Cubic KBaYWO6 from first principles

This crystal was derived from KBaLaWO6 (F-43m) by replacing La by Y.

How was it computed?
The geometry is from r2SCAN (VASP, 520 eV cutoff) under symmetry constraints. Values from the hybrid HSE06 (VASP) and PBEsol (VASP) follow a separate relaxation.

Computing times, on virtual CPUs of a shared Intel Xeon server
Method | k-points | One run
r2SCAN (VASP) | 5×5×5 | not given
r2SCAN (GPAW) | 5×5×5 | 10 min on 4 CPUs
PBEsol (VASP) | 5×5×5 | not given
r2SCAN (GPAW, second run) | 5×5×5 | 5.9 min on 2 CPUs
LMBJ (VASP) | 5×5×5 | not given
HSE06 (VASP) | 4×4×4 | not given
PBEsol0 (VASP) | 3×3×3 | not given
One run is the wall time to compute the 10-atom cell from scratch, at fixed geometry with those k-points, plus any analysis of its bands, orbitals and charges, which differs between methods. Semilocal runs correct the energies, forces and stresses of HSE06 (VASP) for a coarse k-mesh, and a single run's time leaves them out.

Spin-orbit coupling is left out of the properties listed below, though the crystal holds W. A static permittivity above about 25 can be sensitive to the pseudopotential for Ba. Programs then differ by 10 to 40%, and two that agree can share an error.

Where are the atoms?
The crystal is cubic (F-43m). Its primitive cell in fractional coordinates:
a, b, c = 5.902, 5.902, 5.902 Å; α, β, γ = 60°, 60°, 60°
O 0.4814 0.0186 0.0186
O 0.4814 0.4814 0.0186
O 0.0186 0.4814 0.4814
O 0.0186 0.0186 0.4814
O 0.0186 0.4814 0.0186
O 0.4814 0.0186 0.4814
K 0 0 0
Ba 0.5 0.5 0.5
Y 0.75 0.75 0.75
W 0.25 0.25 0.25

Y has 6 O at 2.24 Å; W has 6 O at 1.93 Å.

What does the calculation predict?
Band gap (eV): r2SCAN gives 2.93, HSE06 gives 3.95, PBEsol gives 2.48
Formation energy (eV/atom): r2SCAN gives −3.031, HSE06 gives −2.833, PBEsol gives −2.850
Volume per atom (Å³): r2SCAN gives 14.54, HSE06 gives 14.43, PBEsol gives 14.35
Mean static permittivity: PBEsol gives 39.1
Bulk modulus (GPa): PBEsol gives 146
Long-wavelength refractive index: PBEsol gives 2.17

In r2SCAN the gap is nearly direct; the valence edge is mainly O p; the conduction edge is mainly W d.

What is known of its stability?
At 0 K, PBEsol finds a vibration that is very soft or unstable.